MgTiB4 (Immm)

This crystal was derived from MgB2 (P6/mmm) by replacing 50% of the Mg by Ti in an ordered pattern.

The geometry is from PBE (VASP, 520 eV cutoff) under symmetry constraints. Values from the machine-learned potential PET-MAD-S 1.6 follow a separate relaxation.

Computing times, on virtual CPUs of a shared server
Method | k-points | One run
PBE (VASP) | 14×14×14 | 2.9 min on 1 CPU
r2SCAN (VASP) | 14×14×14 | 6.1 min on 2 CPUs
PET-MAD-S 1.6 | n/a | under 1 s on 1 CPU
One run is the wall time to compute the 6-atom cell from scratch, at fixed geometry with those k-points, plus any analysis of its bands, orbitals and charges, which differs between methods.

The plasma energy is the unscreened one, from the bands' slopes on the Fermi surface, which was sampled on a fine grid of its own, and not on the k-mesh. It is not the plasmon's energy, which is shifted by transitions between bands. Among metals that have been measured, Drude fits to optical data mostly come within 10% of such values for simple and noble metals. They are up to about 40% lower for transition metals and their compounds, and lower still for strongly correlated ones. The mean over directions is a root mean square. The product ρλ of resistivity and mean free path follows from the Fermi surface alone, which was sampled on a fine grid of its own, and not on the k-mesh. It assumes one mean free path λ for all electrons, and gives neither ρ nor λ by itself. The smaller it is, the less resistivity a thin film's or wire's surfaces add. As a guide to real films it is rough: among metals that have been measured, fits to resistivity against thickness match it for some, and are larger for most, at times tenfold. The mean over directions is a harmonic one.

The crystal is orthorhombic (Immm). Its primitive cell in extended XYZ format, in Å:
6
Lattice="1.5232 -2.6382 0 -3.0484 -0.0012 -3.3648 3.0484 0.0012 -3.3648" pbc="T T T"
B -0.003 -1.76 -1.65
B -0.003 -1.76 -5.08
B 1.526 -0.878 -5.08
B 1.526 -0.878 -1.65
Ti 0 0 0
Mg 0 0 -3.365

Property | PBE | PET-MAD-S 1.6
Formation energy (eV/atom) | −0.525 | −0.621
Volume per atom (Å³) | 9.02 | 8.96
Drude plasma energy (mean over directions), in eV | 4.49 | n/a
Resistivity times mean free path, ρλ (mean over directions), in 10⁻¹⁶ Ω m² | 12.9 | n/a

It has no band gap in PBE, and the states at the Fermi level are mainly Ti d and B p.

At 0 K, PBE finds no imaginary vibration at the zone centre. Its PBE energy of mixing from MgB2 and TiB2 in the P6/mmm structure is +73 meV/atom.